Trigonal In2GaAl2As5 from first principles

The starting structure is that of InAs (F-43m), with 1/5 of the In replaced by Ga and 2/5 of the In replaced by Al in one ordered arrangement.

How was it computed?
PBE: plane-wave DFT (VASP), gave the structure
PET-OMAD-S: machine-learned potential, relaxed for itself

Computing times, on virtual CPUs of a shared server
Method | k-points | One run
PBE (VASP) | 7×7×7 | 7.5 min on 1 CPU
PET-OMAD-S | n/a | under 1 s on 1 CPU
One run is the wall time to compute the 10-atom cell from scratch, at fixed geometry with those k-points, plus any analysis of its bands, orbitals and charges, which differs between methods.

What does the calculation predict?
Property | PBE | PET-OMAD-S
Band gap (eV) | 0.03 | n/a
Formation energy (eV/atom) | −0.332 | −0.289
Volume per atom (Å³) | 25.93 | 24.96
Bulk modulus (GPa) | 56 | 60
Shear modulus (GPa) | 32 | 30
Highest TO phonon at Γ (cm⁻¹) | 355 | 362

The PBE gap is so narrow that the bands may be crossed or inverted.

What is known of its stability?
At 0 K, PBE finds no imaginary vibration at the zone centre.

Where are the atoms?
{"space_group": "R3m (No. 160, hexagonal axes)", "abc_angstrom": [4.182, 4.182, 51.342], "angles": [90, 90, 120], "sites": [["Al", "3a", 0, 0, 0.3529], ["Al", "3a", 0, 0, 0.1469], ["Ga", "3a", 0, 0, 0.7501], ["As", "3a", 0, 0, 0.0047], ["As", "3a", 0, 0, 0.4013], ["As", "3a", 0, 0, 0.7988], ["As", "3a", 0, 0, 0.1951], ["As", "3a", 0, 0, 0.5997], ["In", "3a", 0, 0, 0.548], ["In", "3a", 0, 0, 0.9526]]}

Al has 4 As at 2.47 to 2.53 Å; In has 4 As at 2.61 to 2.68 Å; Ga has 4 As at 2.50 to 2.54 Å.